Relaxed structures: Sc6O5

Films of Sc6O5 with (010) faces were cut to different thicknesses. Each has the bulk's composition, and bare surfaces. The in-plane lattice was held at the bulk's, and all atoms relaxed.

The (010) surface of Sc6O5 (C2/m), 4.7 Å film, relaxed in r2SCAN:
11
Lattice="5.4624 -0.0004 0 -1.8352 5.1553 0 0 0 16.1942" pbc="T T F"
Sc 3.7 1.378 6.417
Sc -0.073 3.777 6.417
O 0 0 6.694
O 1.814 2.577 6.693
Sc 1.001 1.222 8.097
O -0.918 2.578 8.097
Sc 2.626 3.933 8.097
O 0 0 9.5
O 1.814 2.577 9.501
Sc 3.7 1.378 9.777
Sc -0.073 3.777 9.777

The (010) surface of Sc6O5 (C2/m), 4.7 Å film, relaxed in PBEsol:
11
Lattice="5.4183 0 0 -1.82 5.1182 0 0 0 16.1942" pbc="T T F"
Sc 3.67 1.369 6.451
Sc -0.072 3.749 6.451
O 0 0 6.684
O 1.799 2.559 6.683
Sc 0.984 1.22 8.097
O -0.91 2.559 8.097
Sc 2.614 3.899 8.097
O 0 0 9.51
O 1.799 2.559 9.511
Sc 3.67 1.369 9.743
Sc -0.072 3.749 9.743

The (010) surface of Sc6O5 (C2/m), 9.4 Å film, relaxed in r2SCAN:
22
Lattice="5.4624 -0.0004 0 -1.8352 5.1553 0 0 0 20.8842" pbc="T T F"
Sc 3.692 1.368 6.404
Sc -0.065 3.787 6.404
O 0 0 6.663
O 1.814 2.577 6.656
Sc 0.943 1.266 8.004
Sc 2.684 3.889 8.004
O -0.918 2.578 8.092
O 0 0 9.636
O 1.814 2.577 9.628
Sc 3.642 1.311 9.685
Sc -0.015 3.844 9.685
Sc 0.903 1.267 11.199
O -0.918 2.578 11.248
Sc 2.724 3.888 11.199
O 2.731 0 11.256
O 0 0 12.793
Sc 3.602 1.311 12.88
Sc 0.025 3.844 12.88
O 2.731 0 14.228
O -0.918 2.578 14.221
Sc 0.853 1.209 14.48
Sc 2.775 3.946 14.48

The (010) surface of Sc6O5 (C2/m), 9.4 Å film, relaxed in PBEsol:
22
Lattice="5.4183 0 0 -1.82 5.1182 0 0 0 20.8842" pbc="T T F"
Sc 3.661 1.353 6.468
Sc -0.062 3.765 6.468
O 0 0 6.662
O 1.799 2.559 6.661
Sc 0.908 1.274 8.028
Sc 2.69 3.844 8.028
O -0.91 2.559 8.098
O 0 0 9.639
O 1.799 2.559 9.649
Sc 3.622 1.31 9.694
Sc -0.024 3.808 9.694
O 2.709 0 11.235
Sc 0.886 1.249 11.19
O -0.91 2.559 11.245
Sc 2.712 3.869 11.19
O 0 0 12.786
Sc 3.6 1.285 12.856
Sc -0.002 3.833 12.856
O 2.709 0 14.223
O -0.91 2.559 14.222
Sc 0.848 1.206 14.417
Sc 2.751 3.912 14.417

The (010) surface of Sc6O5 (C2/m), 14.1 Å film, relaxed in r2SCAN:
33
Lattice="5.4624 -0.0004 0 -1.8352 5.1553 0 0 0 25.5742" pbc="T T F"
Sc 3.692 1.367 6.381
Sc -0.065 3.788 6.381
O 1.814 2.577 6.648
O 0 0 6.654
Sc 0.941 1.267 7.988
Sc 2.686 3.888 7.988
O -0.918 2.578 8.071
O 0 0 9.619
O 1.814 2.577 9.613
Sc 3.647 1.308 9.675
Sc -0.02 3.847 9.675
O 2.731 0 11.219
Sc 0.905 1.277 11.201
O -0.918 2.578 11.21
Sc 2.723 3.877 11.201
O 0 0 12.787
Sc 3.675 1.267 12.787
Sc -0.048 3.888 12.787
O 2.731 0 14.355
Sc 0.905 1.277 14.373
O -0.918 2.578 14.364
Sc 2.723 3.877 14.373
Sc 3.647 1.308 15.899
Sc -0.02 3.847 15.899
O 0 0 15.955
O 1.814 2.577 15.962
O -0.918 2.578 17.504
Sc 0.941 1.267 17.586
Sc 2.686 3.888 17.586
O 0 0 18.92
O 1.814 2.577 18.926
Sc 3.692 1.367 19.193
Sc -0.065 3.788 19.193

The (010) surface of Sc6O5 (C2/m), 14.1 Å film, relaxed in PBEsol:
33
Lattice="5.4183 0 0 -1.82 5.1182 0 0 0 25.5742" pbc="T T F"
Sc 3.66 1.352 6.462
Sc -0.062 3.767 6.462
O 0 0 6.666
O 1.799 2.559 6.664
Sc 0.908 1.275 8.028
Sc 2.691 3.843 8.028
O -0.91 2.559 8.094
O 0 0 9.635
O 1.799 2.559 9.641
Sc 3.623 1.31 9.698
Sc -0.024 3.809 9.698
O 2.709 0 11.229
Sc 0.89 1.258 11.196
O -0.91 2.559 11.233
Sc 2.709 3.86 11.196
O 0 0 12.787
Sc 3.655 1.251 12.787
Sc -0.056 3.867 12.787
O 2.709 0 14.345
O -0.91 2.559 14.341
Sc 0.89 1.258 14.378
Sc 2.709 3.86 14.378
O 0 0 15.939
Sc 3.623 1.31 15.877
O 1.799 2.559 15.933
Sc -0.024 3.809 15.877
Sc 0.908 1.275 17.546
O -0.91 2.559 17.48
Sc 2.691 3.843 17.546
O 0 0 18.909
O 1.799 2.559 18.911
Sc 3.66 1.352 19.112
Sc -0.062 3.767 19.112
